ZrTaAlC (Imm2)

ZrTaAlC was derived from Ta2AlC (P63/mmc) by replacing 50% of the Ta by Zr in an ordered pattern.

Our DFT code relaxed the cell in r2SCAN, with our DFT code's soft PAW datasets, plane waves to 500 eV, Gaussian smearing of 0.1 eV. That geometry also served for the hybrid HSE06 (our DFT code) and the hybrid HSE12s (our DFT code). A copy was also relaxed with the machine-learned potential SevenNet-0.

Computing times, on virtual CPUs of a shared AMD EPYC server
Method | k-points | One run
r2SCAN (our DFT code) | 9×9×9 | 4.9 min on 2 CPUs
r2SCAN (VASP) | 9×9×9 | not given
r2SCAN+D3(BJ)-ATM+SOC (our DFT code) | 9×9×9 | 4 min on 6 CPUs
HSE06 (our DFT code) | 9×9×9 | 1.7 min on 16 CPUs
HSE12s (our DFT code) | 9×9×9 | 2.6 min on 16 CPUs
SevenNet-0 | n/a | under 1 s on 1 CPU
One run is the wall time to compute the 16-atom cell from scratch, at fixed geometry with those k-points, plus any analysis of its bands, orbitals and charges, which differs between methods.

The formation energy's elemental references include diamond-cubic C. HSE06 tends to make a metal's bands too wide and its moments too large, so a GGA is often nearer to measurement. HSE12s tends to make a metal's bands too wide and its moments too large, so a GGA is often nearer to measurement. HSE12s is a refit of the screened hybrid HSE06, with more exact exchange of half the range. The density of states is a broadened average over interpolated bands, and can be 20% or more from the value at the Fermi level itself.

Property | Method and value
Formation energy (eV/atom) | r2SCAN gives −0.705, SevenNet-0 gives −0.626
Volume per atom (Å³) | r2SCAN gives 15.62, SevenNet-0 gives 16.08
Bulk modulus (GPa) | SevenNet-0 gives 133
Density of states within 0.4 eV of E_F (states/eV per atom) | r2SCAN gives 0.32, HSE06 gives 0.26, HSE12s gives 0.27

It has no band gap in r2SCAN, and the states at the Fermi level are mainly Zr d and Ta d. It has none in HSE06 or HSE12s either.

At 0 K, SevenNet-0 finds no imaginary vibration in a supercell of 32 atoms. Its r2SCAN energy of mixing from Ta2AlC and Zr2AlC in the P63/mmc structure is −7 meV/atom.

The crystal is orthorhombic, Imm2 (No. 44), with a = 3.189 Å, b = 28.322 Å, c = 5.535 Å. Its sites are C 4d (0, 0.1242, 0.001), 4d (0, 0.3751, 0.997); Al 4d (0, 0.2520, 0.671), 2a (0, 0, 0.370), 2b (0, 1/2, 0.299); Zr 4d (0, 0.4233, 0.666), 4d (0, 0.3290, 0.333); Ta 4d (0, 0.0834, 0.667), 4d (0, 0.1673, 0.330).